Relaxed structures: La2CCl

Films of La2CCl with (11-20) faces were cut to different thicknesses. Each has the bulk's composition, and bare surfaces. The in-plane lattice was held at the bulk's, and all atoms relaxed.

The (11-20) surface of La2CCl (R-3m), 3.8 Å film, relaxed in PBEsol (VASP):
8
Lattice="7.5241 0.0003 0 -1.933 6.3159 0 0 0 14.9069" pbc="T T F"
La 1.948 1.243 6.429
La 3.643 5.073 6.429
Cl -0.967 3.158 6.705
C 3.762 0 7.395
C 2.796 3.158 7.512
Cl 0 0 8.201
La 4.609 1.915 8.478
La 0.982 4.401 8.478

The (11-20) surface of La2CCl (R-3m), 5.7 Å film, relaxed in PBEsol (VASP):
12
Lattice="7.5241 0.0003 0 -1.933 6.3159 0 0 0 16.8137" pbc="T T F"
Cl -0.967 3.158 6.431
La 2.003 1.545 6.481
La 3.588 4.771 6.481
C 3.762 0 6.834
Cl 0 0 8.407
La 4.917 1.519 8.407
C 2.796 3.158 8.407
La 0.674 4.797 8.407
C 3.762 0 9.98
La 2.003 1.545 10.333
La 3.588 4.771 10.333
Cl -0.967 3.158 10.383

The (11-20) surface of La2CCl (R-3m), 7.6 Å film, relaxed in PBEsol (VASP):
16
Lattice="7.5241 0.0003 0 -1.933 6.3159 0 0 0 18.7206" pbc="T T F"
La 1.982 1.529 6.514
Cl -0.967 3.158 6.536
La 3.609 4.787 6.514
C 3.762 0 7.012
Cl 0 0 8.126
C 2.796 3.158 8.134
La 4.877 1.55 8.449
La 0.714 4.766 8.449
La 1.681 1.608 10.271
La 3.91 4.708 10.271
C 3.762 0 10.587
Cl -0.967 3.158 10.595
C 2.796 3.158 11.708
Cl 0 0 12.185
La 4.576 1.63 12.206
La 1.015 4.687 12.206
